Orthorhombic NiPtAgCuAl4 from first principles

This crystal was built from Pt2AgCuAl4 (Pmm2; itself made from CuAl3 by substitution) by replacing 50% of the Pt by Ni in an ordered pattern.

How was it computed?
The geometry is from r2SCAN (VASP, 500 eV cutoff) under symmetry constraints. Values from the machine-learned potential SevenNet-l3i5 follow a separate relaxation.

Computing times, on virtual CPUs of a shared Intel Xeon server
Method | k-points | One run
r2SCAN (VASP) | 9×9×5 | not given
r2SCAN (GPAW) | 9×9×5 | 3.1 min on 8 CPUs
MS2 (VASP) | 9×9×5 | not given
SevenNet-l3i5 | n/a | 6.9 s on 1 CPU
One run is the wall time to compute the 8-atom cell from scratch, at fixed geometry with those k-points, plus any analysis of its bands, orbitals and charges, which differs between methods.

The properties listed below are for a state with no moment on Ni. The density of states is a broadened average over interpolated bands, and can be 20% or more from the value at the Fermi level itself.

Where are the atoms?
data_NiPtAgCuAl4
_symmetry_space_group_name_H-M 'Pmm2'
_symmetry_Int_Tables_number 25
_cell_length_a 3.837
_cell_length_b 3.859
_cell_length_c 7.628
_cell_angle_alpha 90
_cell_angle_beta 90
_cell_angle_gamma 90
loop_
_atom_site_label
_atom_site_fract_x
_atom_site_fract_y
_atom_site_fract_z
Al1 0.5 0 0.2785
Al2 0.5 0.5 0.0273
Al3 0 0.5 0.7269
Al4 0.5 0 0.7344
Cu1 0 0 0.4866
Ag1 0 0 0.9895
Ni1 0 0.5 0.2447
Pt1 0.5 0.5 0.5121

What does the calculation predict?
Property | Method and value
Formation energy (eV/atom) | r2SCAN gives −0.356, SevenNet-l3i5 gives −0.388
Volume per atom (Å³) | r2SCAN gives 14.12, SevenNet-l3i5 gives 14.55
Bulk modulus (GPa) | SevenNet-l3i5 gives 115
Density of states at E_F (states/eV per atom) | r2SCAN gives 0.26

It has no band gap in r2SCAN.

What is known of its stability?
At 0 K, SevenNet-l3i5 finds a vibration that is very soft or unstable.